Relaxed structures: GeSb2SeTe3

In GeSb2SeTe3, every Sb atom was replaced by Sc or Bi. Each began in the structure of GeSb2SeTe3, and the atoms and the lattice relaxed within its symmetry.

GeSb2SeTe3 (Imm2), unstable to distortion according to a learned potential, relaxed in PBEsol (VASP):
{"group": "Imm2", "cell": {"a": 5.891, "b": 5.997, "c": 11.914}, "sites": [["Ge", "2a", 0, 0, 0.03], ["Sb", "2a", 0, 0, 0.5136], ["Sb", "2b", 0, 0.5, 0.7433], ["Se", "2a", 0, 0, 0.2367], ["Te", "2a", 0, 0, 0.75], ["Te", "2b", 0, 0.5, 0.4833], ["Te", "2b", 0, 0.5, 0.9931]]}
